Relaxed structures: Ca2Rh3Pt

In Ca2Rh3Pt, one Ca atom in 8 was replaced by Mg, Sr or Ba. All runs used one cell of 24 atoms, in which the atoms and the lattice relaxed.

Ca2Rh3Pt (R-3m), relaxed in HSE12s:
{"group": "R-3m", "cell": {"a": 5.291, "c": 13.12}, "sites": [["Ca", "6c", 0, 0, 0.3758], ["Pt", "3a", 0, 0, 0], ["Rh", "9d", 0, 0.5, 0.5]]}

Ca2Rh3Pt (R-3m), relaxed in HSE06:
{"group": "R-3m", "cell": {"a": 5.3, "c": 13.138}, "sites": [["Ca", "6c", 0, 0, 0.3757], ["Pt", "3a", 0, 0, 0], ["Rh", "9d", 0, 0.5, 0.5]]}

Mg substituting for Ca in Ca2Rh3Pt (R-3m), 1 in 8, relaxed in r2SCAN:
{"group": "R3m", "cell": {"a": 10.557, "c": 13.132}, "sites": [["Ca", "3a", 0, 0, 0.623], ["Ca", "9b", 0.1668, 0.3335, 0.709], ["Ca", "9b", 0.1685, 0.337, 0.9583], ["Mg", "3a", 0, 0, 0.3781], ["Pt", "3a", 0, 0, 0.0006], ["Pt", "9b", 0.0023, 0.5011, 0.9997], ["Rh", "9b", 0.0826, 0.1653, 0.1693], ["Rh", "9b", 0.1669, 0.0834, 0.8333], ["Rh", "18c", 0.0875, 0.4202, 0.1649]]}

Mg substituting for Ca in Ca2Rh3Pt (R-3m), 1 in 8, relaxed in PBEsol:
{"group": "R3m", "cell": {"a": 10.497, "c": 13.034}, "sites": [["Ca", "3a", 0, 0, 0.6232], ["Ca", "9b", 0.1667, 0.3335, 0.709], ["Ca", "9b", 0.1682, 0.3365, 0.9583], ["Mg", "3a", 0, 0, 0.3774], ["Pt", "3a", 0, 0, 0.0006], ["Pt", "9b", 0.002, 0.501, 0.9997], ["Rh", "9b", 0.0827, 0.1654, 0.1692], ["Rh", "9b", 0.1669, 0.0834, 0.8333], ["Rh", "18c", 0.0872, 0.42, 0.165]]}

Mg substituting for Ca in Ca2Rh3Pt (R-3m), 1 in 8, relaxed in HSE12s:
{"group": "R3m", "cell": {"a": 10.537, "c": 13.068}, "sites": [["Ca", "3a", 0, 0, 0.622], ["Ca", "9b", 0, 0.5, 0.3757], ["Ca", "9b", 0.1689, 0.3378, 0.9585], ["Mg", "3a", 0, 0, 0.3787], ["Pt", "3a", 0, 0, 0.0005], ["Pt", "9b", 0.0022, 0.5011, 0.9997], ["Rh", "9b", 0.0828, 0.1657, 0.1689], ["Rh", "9b", 0.1672, 0.0836, 0.8333], ["Rh", "18c", 0.0865, 0.4194, 0.165]]}

Mg substituting for Ca in Ca2Rh3Pt (R-3m), 1 in 8, relaxed in HSE06:
{"group": "R3m", "cell": {"a": 10.556, "c": 13.088}, "sites": [["Ca", "3a", 0, 0, 0.6222], ["Ca", "9b", 0, 0.5, 0.3757], ["Ca", "9b", 0.1688, 0.3375, 0.9585], ["Mg", "3a", 0, 0, 0.3785], ["Pt", "3a", 0, 0, 0.0006], ["Pt", "9b", 0.0021, 0.5011, 0.9997], ["Rh", "9b", 0.0828, 0.1657, 0.1689], ["Rh", "9b", 0.1672, 0.0836, 0.8334], ["Rh", "18c", 0.0865, 0.4193, 0.165]]}

Sr substituting for Ca in Ca2Rh3Pt (R-3m), 1 in 8, relaxed in r2SCAN:
{"group": "R3m", "cell": {"a": 10.633, "c": 13.219}, "sites": [["Ca", "3a", 0, 0, 0.6253], ["Ca", "9b", 0.0017, 0.5008, 0.6239], ["Ca", "9b", 0.1667, 0.3335, 0.709], ["Pt", "3a", 0, 0, 0.9997], ["Pt", "9b", 0.1683, 0.3365, 0.3334], ["Rh", "9b", 0.0838, 0.1676, 0.1648], ["Rh", "9b", 0.1661, 0.0831, 0.8336], ["Rh", "18c", 0.0007, 0.2529, 0.5009], ["Sr", "3a", 0, 0, 0.3756]]}

Sr substituting for Ca in Ca2Rh3Pt (R-3m), 1 in 8, relaxed in PBEsol:
{"group": "R3m", "cell": {"a": 10.566, "c": 13.113}, "sites": [["Ca", "3a", 0, 0, 0.6252], ["Ca", "9b", 0.0014, 0.5007, 0.6241], ["Ca", "9b", 0.1667, 0.3334, 0.7089], ["Pt", "3a", 0, 0, 0.9997], ["Pt", "9b", 0.1681, 0.3363, 0.3334], ["Rh", "9b", 0.0838, 0.1676, 0.165], ["Rh", "9b", 0.1662, 0.0831, 0.8336], ["Rh", "18c", 0.0007, 0.2527, 0.5008], ["Sr", "3a", 0, 0, 0.3756]]}

Sr substituting for Ca in Ca2Rh3Pt (R-3m), 1 in 8, relaxed in HSE12s:
{"group": "R3m", "cell": {"a": 10.614, "c": 13.153}, "sites": [["Ca", "3a", 0, 0, 0.6255], ["Ca", "9b", 0.0017, 0.5009, 0.6238], ["Ca", "9b", 0.1668, 0.3335, 0.7091], ["Pt", "3a", 0, 0, 0.9997], ["Pt", "9b", 0.168, 0.336, 0.3334], ["Rh", "9b", 0.0837, 0.1674, 0.1651], ["Rh", "9b", 0.1661, 0.0831, 0.8336], ["Rh", "18c", 0.0005, 0.2523, 0.5007], ["Sr", "3a", 0, 0, 0.3757]]}

Sr substituting for Ca in Ca2Rh3Pt (R-3m), 1 in 8, relaxed in HSE06:
{"group": "R3m", "cell": {"a": 10.633, "c": 13.172}, "sites": [["Ca", "3a", 0, 0, 0.6255], ["Ca", "9b", 0.0017, 0.5009, 0.6239], ["Ca", "9b", 0.1668, 0.3335, 0.709], ["Pt", "3a", 0, 0, 0.9997], ["Pt", "9b", 0.168, 0.336, 0.3334], ["Rh", "9b", 0.0837, 0.1674, 0.1651], ["Rh", "9b", 0.1661, 0.0831, 0.8336], ["Rh", "18c", 0.0006, 0.2523, 0.5007], ["Sr", "3a", 0, 0, 0.3756]]}

Ba substituting for Ca in Ca2Rh3Pt (R-3m), 1 in 8, relaxed in r2SCAN:
{"group": "R3m", "cell": {"a": 10.67, "c": 13.256}, "sites": [["Ba", "3a", 0, 0, 0.3759], ["Ca", "3a", 0, 0, 0.6259], ["Ca", "9b", 0.0023, 0.5012, 0.6238], ["Ca", "9b", 0.1668, 0.3337, 0.7089], ["Pt", "3a", 0, 0, 0.9994], ["Pt", "9b", 0.1702, 0.3405, 0.3334], ["Rh", "9b", 0.0842, 0.1684, 0.1631], ["Rh", "9b", 0.1652, 0.0826, 0.834], ["Rh", "18c", 0.0016, 0.2558, 0.5015]]}

Ba substituting for Ca in Ca2Rh3Pt (R-3m), 1 in 8, relaxed in PBEsol:
{"group": "R3m", "cell": {"a": 10.597, "c": 13.145}, "sites": [["Ba", "3a", 0, 0, 0.3759], ["Ca", "3a", 0, 0, 0.6255], ["Ca", "9b", 0.0018, 0.5009, 0.6241], ["Ca", "9b", 0.1668, 0.3336, 0.7088], ["Pt", "3a", 0, 0, 0.9995], ["Pt", "9b", 0.1699, 0.3398, 0.3333], ["Rh", "9b", 0.0842, 0.1683, 0.1635], ["Rh", "9b", 0.1654, 0.0827, 0.8339], ["Rh", "18c", 0.0015, 0.2553, 0.5013]]}

Ba substituting for Ca in Ca2Rh3Pt (R-3m), 1 in 8, relaxed in HSE12s:
{"group": "R3m", "cell": {"a": 10.65, "c": 13.183}, "sites": [["Ba", "3a", 0, 0, 0.376], ["Ca", "3a", 0, 0, 0.6264], ["Ca", "9b", 0.0027, 0.5014, 0.6236], ["Ca", "9b", 0.1669, 0.3338, 0.7091], ["Pt", "3a", 0, 0, 0.9994], ["Pt", "9b", 0.1696, 0.3392, 0.3334], ["Rh", "9b", 0.0839, 0.1678, 0.1638], ["Rh", "9b", 0.1653, 0.0827, 0.834], ["Rh", "18c", 0.0012, 0.2544, 0.5011]]}

Ba substituting for Ca in Ca2Rh3Pt (R-3m), 1 in 8, relaxed in HSE06:
{"group": "R3m", "cell": {"a": 10.668, "c": 13.203}, "sites": [["Ba", "3a", 0, 0, 0.3758], ["Ca", "3a", 0, 0, 0.6263], ["Ca", "9b", 0.0027, 0.5013, 0.6237], ["Ca", "9b", 0.1669, 0.3338, 0.709], ["Pt", "3a", 0, 0, 0.9994], ["Pt", "9b", 0.1696, 0.3392, 0.3334], ["Rh", "9b", 0.0839, 0.1678, 0.1638], ["Rh", "9b", 0.1653, 0.0826, 0.8339], ["Rh", "18c", 0.0013, 0.2544, 0.5012]]}
